Computed properties of K2Li2GeSe4 (Fddd)

K2Li2GeSe4 was derived from K2Ag2GeSe4 (Fddd) by replacing Ag by Li.

The geometry is from PBE (our DFT code, 420 eV cutoff) under symmetry constraints. Single-point runs followed with the hybrid HSEsol (VASP). Values from the machine-learned potential SevenNet-l3i5+D3(BJ) follow a separate relaxation.

Computing times, on virtual CPUs of a shared Intel Xeon (Granite Rapids) server
Method | k-points | One run
PBE (our DFT code) | 4×4×4 | 3.3 min on 1 CPU
r2SCAN (our DFT code) | 4×4×4 | 74 s on 2 CPUs
HSEsol (VASP) | 2×2×2 | not given
SevenNet-l3i5+D3(BJ) | n/a | under 1 s on 1 CPU
One run is the wall time to compute the 18-atom cell from scratch, at fixed geometry with those k-points, plus any analysis of its bands, orbitals and charges, which differs between methods.

The crystal is orthorhombic (Fddd). Its primitive cell in POSCAR format:
K2Li2GeSe4
1.0
6.6555 0 0
-3.3277 -6.9231 0
-3.3277 0 -10.7276
K Ge Se Li
4 2 8 4
Direct
0.6896 0 0.3791
0.3104 0 0.6209
0.0604 0.5 0.1209
0.4396 0.5 0.8791
0.5 0 0
0.25 0.5 0.5
0.4537 0.2023 0.1259
0.1254 0.7977 0.8741
0.7486 0.2023 0.8741
0.6723 0.7977 0.1259
0.2963 0.2977 0.3741
0.6246 0.7023 0.6259
0.0014 0.2977 0.6259
0.0777 0.7023 0.3741
0.1038 0 0.2076
0.8962 0 0.7924
0.6462 0.5 0.2924
0.8538 0.5 0.7076

Property | Method and value
Band gap (eV) | PBE gives 1.35, HSEsol gives 2.24
Formation energy (eV/atom) | PBE gives −0.988, SevenNet-l3i5+D3(BJ) gives −0.998
Volume per atom (Å³) | PBE gives 27.46, SevenNet-l3i5+D3(BJ) gives 26.08
Mean static permittivity | PBE gives 14.0
Bulk modulus (GPa) | PBE gives 23
Harmonic-mean electron mass (m_e) | PBE gives 0.246

In PBE the gap is direct; the valence edge is mainly Se p; the conduction edge is mainly Se p and Ge s.

At 0 K, PBE finds no imaginary vibration at the zone centre, though SevenNet-l3i5+D3(BJ) finds a vibration that is very soft or unstable.